Relaxed structures: Nb5C6

Shear strain was applied to Nb5C6 between [11-20] and [0001]. The strain is the decrease of the right angle between them, in hundredths of a radian. Only the atoms relaxed in the strained cells.

Nb5C6 (P63/mcm), +1.8% shear strain between [11-20] and [0001], relaxed in r2SCAN (VASP):
{"group": "C2/m", "cell": {"a": 5.499, "b": 9.524, "c": 10.096, "beta": 91.03}, "sites": [["C", "4i", 0.152, 0.5, 0.1283], ["C", "4i", 0.1546, 0.5, 0.373], ["C", "8j", 0.173, 0.1739, 0.372], ["C", "8j", 0.1737, 0.1728, 0.1274], ["Nb", "4g", 0, 0.3327, 0], ["Nb", "4h", 0, 0.3341, 0.5], ["Nb", "4i", 0.1809, 0.5, 0.7523], ["Nb", "8j", 0.1598, 0.1596, 0.7488]]}

Nb5C6 (P63/mcm), +1.8% shear strain between [11-20] and [0001], relaxed in PBEsol (VASP):
{"group": "C2/m", "cell": {"a": 5.467, "b": 9.469, "c": 9.966, "beta": 91.03}, "sites": [["C", "4i", 0.1557, 0.5, 0.1279], ["C", "4i", 0.1589, 0.5, 0.3738], ["C", "8j", 0.1713, 0.1719, 0.3725], ["C", "8j", 0.1714, 0.1708, 0.1267], ["Nb", "4g", 0, 0.3328, 0], ["Nb", "4h", 0, 0.334, 0.5], ["Nb", "4i", 0.1792, 0.5, 0.7519], ["Nb", "8j", 0.1607, 0.1605, 0.749]]}

Nb5C6 (P63/mcm), +3.6% shear strain between [11-20] and [0001], relaxed in r2SCAN (VASP):
{"group": "C2/m", "cell": {"a": 5.5, "b": 9.524, "c": 10.098, "beta": 92.06}, "sites": [["C", "4i", 0.1507, 0.5, 0.1289], ["C", "4i", 0.1562, 0.5, 0.374], ["C", "8j", 0.1725, 0.1745, 0.3717], ["C", "8j", 0.1739, 0.1723, 0.1269], ["Nb", "4g", 0, 0.3321, 0], ["Nb", "4h", 0, 0.3351, 0.5], ["Nb", "4i", 0.181, 0.5, 0.7547], ["Nb", "8j", 0.1605, 0.1597, 0.7476]]}

Nb5C6 (P63/mcm), +3.6% shear strain between [11-20] and [0001], relaxed in PBEsol (VASP):
{"group": "C2/m", "cell": {"a": 5.468, "b": 9.469, "c": 9.967, "beta": 92.06}, "sites": [["C", "4i", 0.1541, 0.5, 0.1286], ["C", "4i", 0.1605, 0.5, 0.3749], ["C", "8j", 0.1712, 0.1725, 0.3721], ["C", "8j", 0.1713, 0.1704, 0.1262], ["Nb", "4g", 0, 0.3324, 0], ["Nb", "4h", 0, 0.3348, 0.5], ["Nb", "4i", 0.1793, 0.5, 0.7537], ["Nb", "8j", 0.1612, 0.1605, 0.7481]]}

Nb5C6 (P63/mcm), +5.4% shear strain between [11-20] and [0001], relaxed in r2SCAN (VASP):
{"group": "C2/m", "cell": {"a": 5.501, "b": 9.524, "c": 10.1, "beta": 93.09}, "sites": [["C", "4i", 0.1493, 0.5, 0.1295], ["C", "4i", 0.158, 0.5, 0.3754], ["C", "8j", 0.1722, 0.1752, 0.3713], ["C", "8j", 0.1743, 0.1719, 0.1265], ["Nb", "4g", 0, 0.3317, 0], ["Nb", "4h", 0, 0.3364, 0.5], ["Nb", "4i", 0.1811, 0.5, 0.7571], ["Nb", "8j", 0.1613, 0.1597, 0.7464]]}

Nb5C6 (P63/mcm), +5.4% shear strain between [11-20] and [0001], relaxed in PBEsol (VASP):
{"group": "C2/m", "cell": {"a": 5.469, "b": 9.469, "c": 9.969, "beta": 93.09}, "sites": [["C", "4i", 0.1527, 0.5, 0.1293], ["C", "4i", 0.1623, 0.5, 0.3762], ["C", "8j", 0.1711, 0.1731, 0.3716], ["C", "8j", 0.1714, 0.17, 0.1258], ["Nb", "4g", 0, 0.3322, 0], ["Nb", "4h", 0, 0.3357, 0.5], ["Nb", "4i", 0.1793, 0.5, 0.7556], ["Nb", "8j", 0.1619, 0.1605, 0.7472]]}
